GaB2Al3P6 (P31m)

GaB2Al3P6 was built from GaAlAs2 (P3m1; itself made from GaAs by substitution) by replacing 66.7% of the Ga by B in an ordered pattern, then replacing As by P.

Method
VASP relaxed the cell in PBEsol, with PBE PAW potentials (B, Al, P, Ga_d), a 520 eV cutoff, Gaussian smearing of 0.02 eV. That geometry also served for the hybrid HSE06@PBE (GPAW). A copy was also relaxed with the machine-learned potential PET-OMat-S.

Computing times, on virtual CPUs of a shared server
Method | k-points | One run
PBEsol (VASP) | 4×4×4 | not given
HSE06@PBE (GPAW) | 2×3×3 | 68 s on 2 CPUs
PET-OMat-S | n/a | 1.1 s on 1 CPU
One run is the wall time to compute the 12-atom cell from scratch, at fixed geometry with those k-points, plus any analysis of its bands, orbitals and charges, which differs between methods.

The HSE06@PBE k-mesh misses a band edge, which was reached by a step of 0.46 eV along the PBEsol bands. The formation energy's elemental references include orthorhombic P. In PBEsol, the conduction edge lies off the points of symmetry and was only roughly located, which at times puts the electron mass 10% or more off.

Properties
Property | Method and value
Band gap (eV) | PBEsol gives 0.82, HSE06@PBE gives 1.68
Formation energy (eV/atom) | PBEsol gives −0.322, PET-OMat-S gives −0.345
Volume per atom (Å³) | PBEsol gives 17.09, PET-OMat-S gives 17.52
Bulk modulus (GPa) | PET-OMat-S gives 96
Harmonic-mean electron mass (m_e) | PBEsol gives 0.360
Harmonic-mean hole mass (m_e) | PBEsol gives 0.40

In PBEsol the gap is indirect; the valence edge is mainly P p.

Stability
At 0 K, PET-OMat-S finds no imaginary vibration at the zone centre.

Structure
The crystal is trigonal (P31m). Its primitive cell in fractional coordinates:
a, b, c = 6.073, 6.244, 6.244 Å; α, β, γ = 60°, 90°, 90°
Al 0.5031 0.3494 0.6667
Al 0.5031 0.6506 0.016
Al 0.5031 0 0.3173
B 0.0012 0.3333 0
B 0.0012 0.6667 0.3333
Ga 0.0034 0 0.6667
P 0.3279 0.3333 0
P 0.3279 0.6667 0.3333
P 0.3914 0 0.6667
P 0.8939 0.3785 0.6667
P 0.8939 0.6215 0.0451
P 0.8939 0 0.2882